Relaxed structures: CAsF5N2OS2

In CAsF5N2OS2, every S atom was replaced by Se or Te. Each began in the structure of CAsF5N2OS2, and the atoms and the lattice relaxed within its symmetry.

CAsF5N2OS2 (P21/c), relaxed in HSE06+D3 (VASP):
{"group": "P2_1/c", "cell": {"a": 8.013, "b": 10.239, "c": 9.797, "beta": 118.18}, "sites": [["As", "4e", 0.3184, 0.6264, 0.6115], ["C", "4e", 0.0012, 0.1735, 0.1809], ["F", "4e", 0.2131, 0.6228, 0.7309], ["F", "4e", 0.2206, 0.026, 0.0379], ["F", "4e", 0.4008, 0.7181, 0.1737], ["F", "4e", 0.4081, 0.6321, 0.481], ["F", "4e", 0.4778, 0.0566, 0.7469], ["N", "4e", 0.1195, 0.0747, 0.4423], ["N", "4e", 0.1684, 0.2263, 0.2691], ["O", "4e", 0.0949, 0.7053, 0.4623], ["S", "4e", 0.0681, 0.5623, 0.219], ["S", "4e", 0.2665, 0.174, 0.4408]]}

CAsF5N2OS2 (P21/c), relaxed in rVV10 (our DFT code):
{"group": "P2_1/c", "cell": {"a": 7.959, "b": 9.986, "c": 9.725, "beta": 117.79}, "sites": [["As", "4e", 0.3178, 0.6259, 0.609], ["C", "4e", 0.0112, 0.177, 0.1858], ["F", "4e", 0.2128, 0.6221, 0.735], ["F", "4e", 0.2147, 0.0332, 0.0329], ["F", "4e", 0.4032, 0.7114, 0.1722], ["F", "4e", 0.4055, 0.6322, 0.4708], ["F", "4e", 0.4728, 0.0519, 0.749], ["N", "4e", 0.1283, 0.07, 0.452], ["N", "4e", 0.1818, 0.2295, 0.2743], ["O", "4e", 0.0855, 0.7118, 0.4587], ["S", "4e", 0.0649, 0.5609, 0.2125], ["S", "4e", 0.2825, 0.1728, 0.4504]]}

CAsF5N2OS2 (P21/c), relaxed in r2SCAN+D3(BJ) (our DFT code):
{"group": "P2_1/c", "cell": {"a": 7.914, "b": 10.002, "c": 9.676, "beta": 117.98}, "sites": [["As", "4e", 0.3166, 0.6252, 0.6091], ["C", "4e", 0.0088, 0.1753, 0.1839], ["F", "4e", 0.2128, 0.6223, 0.7321], ["F", "4e", 0.2137, 0.0294, 0.0339], ["F", "4e", 0.402, 0.7165, 0.172], ["F", "4e", 0.4031, 0.6309, 0.4741], ["F", "4e", 0.478, 0.0519, 0.7511], ["N", "4e", 0.128, 0.0705, 0.4498], ["N", "4e", 0.1804, 0.2267, 0.2722], ["O", "4e", 0.0888, 0.7091, 0.46], ["S", "4e", 0.0654, 0.5617, 0.2136], ["S", "4e", 0.281, 0.1709, 0.4469]]}

CAsF5N2OS2 (P21/c), relaxed in r2SCAN+rVV10 (our DFT code):
{"group": "P2_1/c", "cell": {"a": 7.846, "b": 9.951, "c": 9.579, "beta": 117.67}, "sites": [["As", "4e", 0.3177, 0.6249, 0.6108], ["C", "4e", 0.0082, 0.1761, 0.1827], ["F", "4e", 0.2127, 0.0301, 0.0349], ["F", "4e", 0.2139, 0.6224, 0.736], ["F", "4e", 0.4048, 0.6302, 0.474], ["F", "4e", 0.4055, 0.7164, 0.1747], ["F", "4e", 0.4765, 0.0501, 0.7496], ["N", "4e", 0.1282, 0.0701, 0.4501], ["N", "4e", 0.1806, 0.228, 0.271], ["O", "4e", 0.0899, 0.7103, 0.4622], ["S", "4e", 0.0666, 0.5616, 0.2139], ["S", "4e", 0.2821, 0.1713, 0.4468]]}

CAsF5N2OS2 (P21/c), relaxed in vdW-DF (SIESTA):
{"group": "P2_1/c", "cell": {"a": 8.21, "b": 10.319, "c": 10.004, "beta": 117.99}, "sites": [["As", "4e", 0.3196, 0.6257, 0.6108], ["C", "4e", 0.0079, 0.1769, 0.1813], ["F", "4e", 0.2152, 0.6231, 0.7356], ["F", "4e", 0.2155, 0.0313, 0.0344], ["F", "4e", 0.4046, 0.7131, 0.1732], ["F", "4e", 0.4058, 0.6319, 0.4731], ["F", "4e", 0.4729, 0.0523, 0.7478], ["N", "4e", 0.1263, 0.0697, 0.4452], ["N", "4e", 0.1776, 0.2286, 0.2678], ["O", "4e", 0.0884, 0.7129, 0.4608], ["S", "4e", 0.0657, 0.5623, 0.2175], ["S", "4e", 0.278, 0.1712, 0.442]]}

CAsF5N2OSe2 (P21/c), relaxed in rVV10 (our DFT code):
{"group": "P2_1/c", "cell": {"a": 8.091, "b": 10.109, "c": 9.992, "beta": 118.72}, "sites": [["As", "4e", 0.31, 0.625, 0.6083], ["C", "4e", 0.0123, 0.1781, 0.1822], ["F", "4e", 0.2085, 0.6209, 0.7312], ["F", "4e", 0.2093, 0.0323, 0.0314], ["F", "4e", 0.4041, 0.7165, 0.177], ["F", "4e", 0.4044, 0.6302, 0.4783], ["F", "4e", 0.4826, 0.0487, 0.7504], ["N", "4e", 0.1333, 0.0648, 0.4618], ["N", "4e", 0.1794, 0.2298, 0.2648], ["O", "4e", 0.0879, 0.7128, 0.4619], ["Se", "4e", 0.0796, 0.5551, 0.2134], ["Se", "4e", 0.3037, 0.1742, 0.4605]]}

CAsF5N2OSe2 (P21/c), relaxed in r2SCAN+D3(BJ) (our DFT code):
{"group": "P2_1/c", "cell": {"a": 8.037, "b": 10.177, "c": 9.912, "beta": 118.72}, "sites": [["As", "4e", 0.3113, 0.6248, 0.6102], ["C", "4e", 0.0082, 0.1762, 0.1787], ["F", "4e", 0.2102, 0.0271, 0.0352], ["F", "4e", 0.2112, 0.6225, 0.7308], ["F", "4e", 0.403, 0.6288, 0.482], ["F", "4e", 0.4042, 0.7213, 0.1766], ["F", "4e", 0.4854, 0.0503, 0.7509], ["N", "4e", 0.1314, 0.0662, 0.4574], ["N", "4e", 0.176, 0.2269, 0.2616], ["O", "4e", 0.0923, 0.7093, 0.4646], ["Se", "4e", 0.0797, 0.5564, 0.2159], ["Se", "4e", 0.2988, 0.1726, 0.4546]]}

CAsF5N2OSe2 (P21/c), relaxed in r2SCAN+rVV10 (our DFT code):
{"group": "P2_1/c", "cell": {"a": 7.986, "b": 10.07, "c": 9.859, "beta": 118.61}, "sites": [["As", "4e", 0.3105, 0.6246, 0.6097], ["C", "4e", 0.0098, 0.1764, 0.1794], ["F", "4e", 0.2081, 0.0288, 0.0342], ["F", "4e", 0.2106, 0.6223, 0.7318], ["F", "4e", 0.4028, 0.6284, 0.4807], ["F", "4e", 0.4052, 0.7203, 0.177], ["F", "4e", 0.4854, 0.0485, 0.7514], ["N", "4e", 0.133, 0.0646, 0.4586], ["N", "4e", 0.179, 0.227, 0.2621], ["O", "4e", 0.0913, 0.7106, 0.4645], ["Se", "4e", 0.0799, 0.556, 0.2151], ["Se", "4e", 0.3024, 0.1713, 0.4557]]}

CAsF5N2OSe2 (P21/c), relaxed in vdW-DF (SIESTA):
{"group": "P2_1/c", "cell": {"a": 8.407, "b": 10.548, "c": 10.421, "beta": 119.3}, "sites": [["As", "4e", 0.3145, 0.6241, 0.6133], ["C", "4e", 0.0045, 0.178, 0.1739], ["F", "4e", 0.2096, 0.6238, 0.7297], ["F", "4e", 0.2098, 0.0285, 0.0356], ["F", "4e", 0.4095, 0.7209, 0.1817], ["F", "4e", 0.4099, 0.6275, 0.4882], ["F", "4e", 0.4839, 0.0472, 0.7453], ["N", "4e", 0.1285, 0.0648, 0.4509], ["N", "4e", 0.171, 0.2274, 0.2532], ["O", "4e", 0.0974, 0.7147, 0.4653], ["Se", "4e", 0.0833, 0.5579, 0.2227], ["Se", "4e", 0.296, 0.172, 0.4463]]}

CAsF5N2OTe2 (P21/c), relaxed in rVV10 (our DFT code):
{"group": "P2_1/c", "cell": {"a": 8.259, "b": 10.328, "c": 10.351, "beta": 119.2}, "sites": [["As", "4e", 0.297, 0.6226, 0.6038], ["C", "4e", 0.0125, 0.1723, 0.1809], ["F", "4e", 0.1989, 0.6218, 0.7232], ["F", "4e", 0.2014, 0.0325, 0.0307], ["F", "4e", 0.4007, 0.7241, 0.1749], ["F", "4e", 0.4027, 0.6233, 0.4857], ["F", "4e", 0.4995, 0.0454, 0.7547], ["N", "4e", 0.1385, 0.0579, 0.4721], ["N", "4e", 0.1765, 0.2223, 0.2568], ["O", "4e", 0.0883, 0.7102, 0.4614], ["Te", "4e", 0.099, 0.5441, 0.211], ["Te", "4e", 0.3284, 0.1698, 0.4702]]}

CAsF5N2OTe2 (P21/c), relaxed in r2SCAN+D3(BJ) (our DFT code):
{"group": "P2_1/c", "cell": {"a": 8.209, "b": 10.479, "c": 10.27, "beta": 119.21}, "sites": [["As", "4e", 0.2988, 0.6226, 0.6064], ["C", "4e", 0.0079, 0.1707, 0.1768], ["F", "4e", 0.2017, 0.0259, 0.0356], ["F", "4e", 0.202, 0.624, 0.7233], ["F", "4e", 0.4003, 0.6212, 0.4896], ["F", "4e", 0.4007, 0.7299, 0.1742], ["F", "4e", 0.4977, 0.5481, 0.7456], ["N", "4e", 0.1368, 0.06, 0.4678], ["N", "4e", 0.1722, 0.2196, 0.2535], ["O", "4e", 0.0927, 0.706, 0.4648], ["Te", "4e", 0.0978, 0.5459, 0.2139], ["Te", "4e", 0.3222, 0.1696, 0.4642]]}

CAsF5N2OTe2 (P21/c), relaxed in r2SCAN+rVV10 (our DFT code):
{"group": "P2_1/c", "cell": {"a": 8.163, "b": 10.364, "c": 10.218, "beta": 119.09}, "sites": [["As", "4e", 0.2982, 0.6223, 0.6063], ["C", "4e", 0.0092, 0.1708, 0.1771], ["F", "4e", 0.1996, 0.0275, 0.0349], ["F", "4e", 0.2017, 0.624, 0.7246], ["F", "4e", 0.4003, 0.6207, 0.4887], ["F", "4e", 0.4022, 0.729, 0.1749], ["F", "4e", 0.4975, 0.546, 0.7453], ["N", "4e", 0.1378, 0.0585, 0.4686], ["N", "4e", 0.1748, 0.2197, 0.2536], ["O", "4e", 0.0921, 0.7073, 0.4649], ["Te", "4e", 0.0985, 0.5453, 0.2133], ["Te", "4e", 0.3252, 0.1683, 0.4649]]}

CAsF5N2OSe2 (P21/c), held on the lattice of CAsF5N2OS2, relaxed in HSE06+D3 (VASP):
{"group": "P2_1/c", "cell": {"a": 7.999, "b": 10.267, "c": 9.784, "beta": 118.11}, "sites": [["As", "4e", 0.3129, 0.6258, 0.6109], ["C", "4e", 0.0043, 0.1758, 0.1782], ["F", "4e", 0.2133, 0.6232, 0.7345], ["F", "4e", 0.2138, 0.0257, 0.0368], ["F", "4e", 0.4064, 0.6291, 0.4814], ["F", "4e", 0.4066, 0.7216, 0.1777], ["F", "4e", 0.4837, 0.0523, 0.7491], ["N", "4e", 0.129, 0.0679, 0.4562], ["N", "4e", 0.1697, 0.2279, 0.26], ["O", "4e", 0.0969, 0.7082, 0.4667], ["Se", "4e", 0.0802, 0.5561, 0.2164], ["Se", "4e", 0.2933, 0.1748, 0.4533]]}

CAsF5N2OSe2 (P21/c), held on the lattice of CAsF5N2OS2, relaxed in rVV10 (our DFT code):
{"group": "P2_1/c", "cell": {"a": 7.963, "b": 9.973, "c": 9.729, "beta": 117.8}, "sites": [["As", "4e", 0.3113, 0.6252, 0.6102], ["C", "4e", 0.0128, 0.1793, 0.1807], ["F", "4e", 0.2076, 0.0338, 0.0331], ["F", "4e", 0.2125, 0.6221, 0.7403], ["F", "4e", 0.405, 0.629, 0.4745], ["F", "4e", 0.4095, 0.715, 0.1795], ["F", "4e", 0.4803, 0.0464, 0.7492], ["N", "4e", 0.1361, 0.0623, 0.4633], ["N", "4e", 0.181, 0.2319, 0.2623], ["O", "4e", 0.0892, 0.7154, 0.4657], ["Se", "4e", 0.0795, 0.554, 0.2122], ["Se", "4e", 0.3078, 0.1731, 0.4605]]}

CAsF5N2OSe2 (P21/c), held on the lattice of CAsF5N2OS2, relaxed in r2SCAN+D3(BJ) (our DFT code):
{"group": "P2_1/c", "cell": {"a": 7.895, "b": 10.069, "c": 9.625, "beta": 117.76}, "sites": [["As", "4e", 0.3136, 0.6248, 0.6134], ["C", "4e", 0.0077, 0.1778, 0.1768], ["F", "4e", 0.2092, 0.0282, 0.0375], ["F", "4e", 0.2155, 0.6233, 0.7411], ["F", "4e", 0.4053, 0.6278, 0.4795], ["F", "4e", 0.4108, 0.7206, 0.1812], ["F", "4e", 0.4822, 0.0475, 0.7483], ["N", "4e", 0.1336, 0.0645, 0.4593], ["N", "4e", 0.1764, 0.2298, 0.259], ["O", "4e", 0.0946, 0.7118, 0.4693], ["Se", "4e", 0.08, 0.5554, 0.215], ["Se", "4e", 0.3018, 0.1729, 0.4549]]}

CAsF5N2OSe2 (P21/c), held on the lattice of CAsF5N2OS2, relaxed in r2SCAN+rVV10 (our DFT code):
{"group": "P2_1/c", "cell": {"a": 7.841, "b": 9.979, "c": 9.56, "beta": 117.61}, "sites": [["As", "4e", 0.313, 0.6247, 0.6132], ["C", "4e", 0.0091, 0.1783, 0.1773], ["F", "4e", 0.2072, 0.0294, 0.0366], ["F", "4e", 0.2152, 0.6231, 0.7426], ["F", "4e", 0.4053, 0.6275, 0.4782], ["F", "4e", 0.412, 0.7198, 0.182], ["F", "4e", 0.4821, 0.0459, 0.7486], ["N", "4e", 0.1351, 0.0631, 0.4604], ["N", "4e", 0.179, 0.2304, 0.2594], ["O", "4e", 0.0938, 0.7133, 0.4696], ["Se", "4e", 0.0803, 0.5551, 0.2143], ["Se", "4e", 0.3051, 0.172, 0.456]]}
